Relaxed structures: BaPtAl2

Films of BaPtAl2 with (11-20) faces were cut to different thicknesses. Each has the bulk's composition, and bare surfaces. Indices refer to the conventional cell of the ordered crystal (R3m). The in-plane lattice was held at the bulk's, and all atoms relaxed.

BaPtAl2 (R3m), relaxed in r2SCAN:
{"group": "R3m", "cell": {"a": 4.383, "c": 18.393}, "sites": [["Al", "3a", 0, 0, 0.5255], ["Al", "3a", 0, 0, 0.8091], ["Ba", "3a", 0, 0, 0], ["Pt", "3a", 0, 0, 0.1807]]}

BaPtAl2 (R3m), relaxed in r2SCAN+rVV10:
{"group": "R3m", "cell": {"a": 4.373, "c": 18.255}, "sites": [["Al", "3a", 0, 0, 0.5256], ["Al", "3a", 0, 0, 0.8086], ["Ba", "3a", 0, 0, 0.9999], ["Pt", "3a", 0, 0, 0.1812]]}

The (11-20) surface of BaPtAl2 (R3m), 4.4 Å film, relaxed in r2SCAN:
8
Lattice="6.6327 0.0341 0 -2.9329 7.0029 0 0 0 15.1817" pbc="T T F"
Ba -1.769 4.404 6.047
Al 2.24 2.029 6.401
Al 0.856 6.813 6.401
Pt 1.548 4.421 6.689
Pt 3.014 0.919 8.492
Al 2.322 3.311 8.781
Al 0.773 5.53 8.781
Ba -0.302 0.902 9.134

The (11-20) surface of BaPtAl2 (R3m), 4.4 Å film, relaxed in PBEsol:
8
Lattice="6.5204 -0.0001 0 -2.9192 6.9702 0 0 0 15.1817" pbc="T T F"
Ba -1.762 4.384 6.112
Al 2.155 1.99 6.384
Al 0.843 6.774 6.384
Pt 1.499 4.382 6.703
Pt 2.959 0.897 8.479
Al 2.303 3.289 8.797
Al 0.695 5.475 8.798
Ba -0.302 0.899 9.069

The (11-20) surface of BaPtAl2 (R3m), 6.5 Å film, relaxed in r2SCAN:
12
Lattice="6.6327 0.0341 0 -2.9329 7.0029 0 0 0 17.3634" pbc="T T F"
Ba -1.481 3.8 5.968
Al 0.643 7.007 6.517
Al 2.048 2.24 6.556
Pt 1.575 4.692 6.719
Ba 6.475 0.176 8.682
Pt 3.085 1.209 8.682
Al 2.8 3.759 8.682
Al 0.26 5.407 8.682
Pt 1.575 4.692 10.645
Al 2.048 2.24 10.808
Al 0.643 7.007 10.846
Ba -1.481 3.8 11.395

The (11-20) surface of BaPtAl2 (R3m), 6.5 Å film, relaxed in PBEsol:
12
Lattice="6.5204 -0.0001 0 -2.9192 6.9702 0 0 0 17.3634" pbc="T T F"
Ba -1.469 3.754 6.026
Al 3.532 0.004 6.507
Al 1.963 2.213 6.576
Pt 1.533 4.666 6.728
Ba 6.357 0.117 8.682
Pt 3.026 1.184 8.682
Al 2.79 3.741 8.682
Al 0.193 5.367 8.682
Pt 1.533 4.666 10.635
Al 1.963 2.213 10.788
Al 3.532 0.004 10.856
Ba -1.469 3.754 11.338

The (11-20) surface of BaPtAl2 (R3m), 8.7 Å film, relaxed in r2SCAN:
16
Lattice="6.6327 0.0341 0 -2.9329 7.0029 0 0 0 19.5451" pbc="T T F"
Ba -1.453 3.895 5.932
Al 2.18 2.27 6.466
Al 0.575 6.985 6.462
Pt 1.566 4.689 6.658
Ba 6.538 0.136 8.463
Pt 3.06 1.192 8.701
Al 2.424 3.647 8.716
Al 0.424 5.551 8.708
Al 3.89 0.146 10.829
Al 1.891 2.049 10.837
Pt 1.594 4.694 10.844
Ba 5.072 3.638 11.082
Pt 3.033 1.187 12.887
Al 2.041 3.483 13.083
Al 0.713 5.771 13.079
Ba 0.014 0.393 13.613

The (11-20) surface of BaPtAl2 (R3m), 8.7 Å film, relaxed in PBEsol:
16
Lattice="6.5204 -0.0001 0 -2.9192 6.9702 0 0 0 19.5451" pbc="T T F"
Ba -1.465 3.845 6.042
Al 2.072 2.234 6.494
Al 0.531 6.943 6.465
Pt 1.518 4.66 6.676
Ba 6.432 0.084 8.456
Pt 3.015 1.176 8.702
Al 2.454 3.65 8.725
Al 0.354 5.5 8.731
Al 3.913 0.165 10.82
Al 1.813 2.015 10.814
Pt 1.555 4.661 10.843
Ba 4.972 3.569 11.089
Pt 2.978 1.175 12.869
Al 1.991 3.458 13.08
Al 0.613 5.719 13.051
Ba -0.005 0.36 13.503

The (11-20) surface of BaPtAl2 (R3m), 10.9 Å film, relaxed in r2SCAN:
20
Lattice="6.6327 0.0341 0 -2.9329 7.0029 0 0 0 21.7268" pbc="T T F"
Ba -1.421 3.912 5.844
Al 2.204 2.299 6.438
Al 0.56 6.996 6.44
Pt 1.562 4.709 6.653
Ba 6.542 0.142 8.407
Pt 3.077 1.21 8.693
Al 2.322 3.623 8.716
Al 0.462 5.612 8.701
Al 3.813 0.142 10.863
Al 1.931 2.065 10.863
Ba 5.139 3.51 10.863
Pt 1.569 4.704 10.863
Pt 3.077 1.21 13.034
Al 2.322 3.623 13.01
Al 0.462 5.612 13.026
Ba 6.542 0.142 13.32
Pt 1.562 4.709 15.074
Al 2.204 2.299 15.289
Al 0.56 6.996 15.286
Ba -1.421 3.912 15.883

The (11-20) surface of BaPtAl2 (R3m), 10.9 Å film, relaxed in PBEsol:
20
Lattice="6.5204 -0.0001 0 -2.9192 6.9702 0 0 0 21.7268" pbc="T T F"
Ba -1.463 3.864 5.993
Al 2.072 2.252 6.475
Al 0.529 6.961 6.454
Pt 1.509 4.676 6.669
Ba 6.428 0.082 8.452
Pt 3.022 1.193 8.701
Al 2.371 3.637 8.725
Al 0.378 5.55 8.719
Al 3.787 0.141 10.863
Al 1.884 2.052 10.863
Ba -1.442 3.444 10.863
Pt 1.554 4.68 10.863
Pt 3.022 1.193 13.026
Al 2.371 3.637 13.002
Al 0.378 5.55 13.008
Ba 6.428 0.082 13.275
Pt 1.509 4.676 15.058
Al 2.072 2.252 15.252
Al 0.529 6.961 15.273
Ba -1.463 3.864 15.733

The (11-20) surface of BaPtAl2 (R3m), 10.9 Å film, relaxed in r2SCAN+rVV10:
20
Lattice="6.5892 0.0224 0 -2.926 6.9864 0 0 0 21.7268" pbc="T T F"
Ba -1.441 3.895 5.884
Al 0.562 6.986 6.448
Al 2.153 2.277 6.452
Pt 1.55 4.695 6.661
Ba 6.5 0.12 8.433
Pt 3.063 1.206 8.698
Al 2.326 3.621 8.72
Al 0.431 5.586 8.704
Al 3.785 0.134 10.863
Al 1.914 2.06 10.863
Ba 5.113 3.481 10.863
Pt 1.568 4.695 10.863
Pt 3.063 1.206 13.029
Al 2.326 3.621 13.007
Al 0.431 5.586 13.023
Ba 6.5 0.12 13.294
Pt 1.55 4.695 15.066
Al 2.153 2.277 15.275
Al 0.562 6.986 15.278
Ba -1.441 3.895 15.843
